Relaxed structures: CoNi2Al3

Films of CoNi2Al3 with (110) faces were cut to different thicknesses. Each has the bulk's composition, and bare surfaces. The in-plane lattice was held at the bulk's, and all atoms relaxed.

CoNi2Al3 (P4/mmm), relaxed in PBEsol (GPAW):
{"group": "P4/mmm", "cell": {"a": 2.828, "c": 8.733}, "sites": [["Al", "1d", 0.5, 0.5, 0.5], ["Al", "2h", 0.5, 0.5, 0.1641], ["Co", "1a", 0, 0, 0], ["Ni", "2g", 0, 0, 0.3314]]}

The (110) surface of CoNi2Al3 (P4/mmm), 4.0 Å film, relaxed in PBEsol (GPAW):
12
Lattice="8.7337 0 0 0 3.9993 0 0 0 14.9962" pbc="T T F"
Al 1.422 0 6.417
Al 4.367 0 6.405
Al 7.311 0 6.417
Co 0 2 6.569
Ni 2.911 2 6.603
Ni 5.822 2 6.603
Co 0 0 8.427
Ni 2.911 0 8.393
Ni 5.822 0 8.393
Al 1.422 2 8.579
Al 4.367 2 8.592
Al 7.311 2 8.579

The (110) surface of CoNi2Al3 (P4/mmm), 6.0 Å film, relaxed in PBEsol (GPAW):
18
Lattice="8.7337 0 0 0 3.9993 0 0 0 16.9924" pbc="T T F"
Al 1.424 0 6.401
Al 4.367 0 6.403
Al 7.31 0 6.401
Co 0 2 6.576
Ni 2.903 2 6.61
Ni 5.831 2 6.61
Co 0 0 8.496
Ni 2.899 0 8.496
Ni 5.835 0 8.496
Al 1.41 2 8.496
Al 4.367 2 8.496
Al 7.323 2 8.496
Co 0 2 10.417
Ni 2.903 2 10.382
Ni 5.831 2 10.382
Al 1.424 0 10.591
Al 4.367 0 10.59
Al 7.31 0 10.591

The (110) surface of CoNi2Al3 (P4/mmm), 8.0 Å film, relaxed in PBEsol (GPAW):
24
Lattice="8.7337 0 0 0 3.9993 0 0 0 18.9887" pbc="T T F"
Al 1.422 0 6.397
Al 4.367 0 6.423
Al 7.312 0 6.397
Co 0 2 6.57
Ni 2.895 2 6.603
Ni 5.838 2 6.603
Co 0 0 8.517
Ni 2.892 0 8.524
Ni 5.842 0 8.524
Al 1.41 2 8.487
Al 4.367 2 8.487
Al 7.324 2 8.487
Al 1.41 0 10.502
Al 4.367 0 10.501
Al 7.324 0 10.502
Co 0 2 10.472
Ni 2.892 2 10.464
Ni 5.842 2 10.464
Co 0 0 12.419
Ni 2.895 0 12.386
Ni 5.838 0 12.386
Al 1.422 2 12.591
Al 4.367 2 12.565
Al 7.312 2 12.591
